Rb2K2ZnCdPbSn (Cm)

Rb2K2ZnCdPbSn was derived from K4Zn2PbSn (Amm2) by replacing 50% of the Zn by Cd in an ordered pattern, then making a 1 + 1 superlattice of K and Rb (001) planes (on the ordered crystal's own axes).

HSE06: hybrid DFT (VASP), gave the structure
G0W0@r2SCAN: many-body GW (VASP), at the HSE06 geometry
r2SCAN: meta-GGA DFT (VASP), relaxed for itself

Computing times, on virtual CPUs of a shared AMD EPYC server
Method | k-points | One run
HSE06 (VASP) | 2×2×2 | not given
r2SCAN (VASP) | 4×4×4 | not given
r2SCAN+rVV10 (VASP) | 4×4×4 | not given
TASK (GPAW) | 4×4×4 | 6.3 min on 8 CPUs
PBE0 (VASP) | 2×2×2 | not given
G0W0@r2SCAN (VASP) | 2×2×2 | not given
evGW0@r2SCAN (VASP) | 2×2×2 | not given
One run is the wall time to compute the 8-atom cell from scratch, at fixed geometry with those k-points, plus any analysis of its bands, orbitals and charges, which differs between methods. Semilocal runs correct the energies, forces and stresses of HSE06 (VASP) for a coarse k-mesh, and a single run's time leaves them out.

The G0W0@r2SCAN gap is rough, as its basis and k-mesh aren't fully converged. Spin-orbit coupling is left out of the properties listed below, though the crystal holds Pb. The HSE06 k-mesh is coarse, which can put its gap about 0.1 eV off.

Property | HSE06 | G0W0@r2SCAN | r2SCAN
Band gap (eV) | 0.47 | 0.72 | 0.33
Formation energy (eV/atom) | −0.184 | n/a | −0.248
Volume per atom (Å³) | 40.18 | n/a | 39.19
Harmonic-mean electron mass (m_e) | n/a | n/a | 0.687

In HSE06 the gap is indirect; the valence edge is mainly Pb p and Sn p. The self-consistent evGW0@r2SCAN in the program VASP gives a band gap of 0.79 eV. PBE0 typically makes a semiconductor's gap 0.5 eV too wide. The hybrid PBE0 in the program VASP disagrees on the band gap, giving 1.04 eV. LDA in the program GPAW disagrees on the band gap, giving 0.08 eV.

At 0 K, the machine-learned potential PET-MAD-S 1.6 finds no imaginary vibration in a supercell of 64 atoms.

The crystal is monoclinic (Cm). Its primitive cell in extended XYZ format, in Å:
8
Lattice="0.0765 0.0991 -6.6159 1.8388 -6.8565 -0.0054 -7.0987 0.0454 -0.0054" pbc="T T T"
Rb 0.331 -5.655 -6.62
Rb -5.555 -1.109 -6.62
K -3.088 -0.821 -3.308
K -0.013 -3.195 -3.308
Cd -3.394 -4.395 -4.956
Zn -3.452 -4.47 -1.661
Sn -4.738 -6.136 -3.244
Pb -2.109 -2.731 -0.101